Relaxed structures: PtCuAl3

Films of PtCuAl3 with (11-20) faces were cut to different thicknesses. Each has the bulk's composition, and bare surfaces. The in-plane lattice was held at the bulk's, and all atoms relaxed.

The (11-20) surface of PtCuAl3 (P3m1), 4.2 Å film, relaxed in PBE (VASP):
10
Lattice="5.0749 0 0 0 7.3413 0 0 0 15.1219" pbc="T T F"
Cu 0.788 1.214 6.472
Al 5.039 3.676 6.45
Pt 4.319 6.146 6.544
Al 3.288 1.161 6.621
Al 1.791 6.156 6.57
Al 3.288 4.832 8.501
Al 1.791 2.485 8.552
Pt 4.319 2.475 8.578
Cu 0.788 4.885 8.65
Al 5.039 0.006 8.672

The (11-20) surface of PtCuAl3 (P3m1), 6.4 Å film, relaxed in PBE (VASP):
15
Lattice="5.0749 0 0 0 7.3413 0 0 0 17.2438" pbc="T T F"
Al 4.928 3.668 6.41
Cu 0.789 1.249 6.524
Al 1.813 6.165 6.518
Al 3.293 1.148 6.558
Pt 4.345 6.117 6.617
Al 0.024 0.032 8.622
Al 1.814 2.429 8.622
Pt 4.318 2.507 8.622
Cu 0.821 4.819 8.622
Al 3.284 4.908 8.622
Pt 4.345 6.117 10.627
Al 3.293 1.148 10.686
Cu 0.789 1.249 10.72
Al 1.813 6.165 10.726
Al 4.928 3.668 10.834

The (11-20) surface of PtCuAl3 (P3m1), 8.5 Å film, relaxed in PBE (VASP):
20
Lattice="5.0749 0 0 0 7.3413 0 0 0 19.3657" pbc="T T F"
Al 4.908 3.649 6.415
Al 3.311 1.169 6.503
Cu 0.785 1.251 6.503
Al 1.806 6.161 6.511
Pt 4.339 6.116 6.575
Al 1.829 2.439 8.545
Al 5.026 0.024 8.587
Al 3.284 4.898 8.586
Pt 4.338 2.475 8.71
Cu 0.824 4.855 8.653
Cu 0.824 1.184 10.713
Pt 4.338 6.145 10.655
Al 3.284 1.227 10.78
Al 5.026 3.695 10.778
Al 1.829 6.109 10.82
Pt 4.339 2.445 12.79
Al 1.806 2.49 12.855
Al 3.311 4.84 12.863
Cu 0.785 4.922 12.863
Al 4.908 7.32 12.951
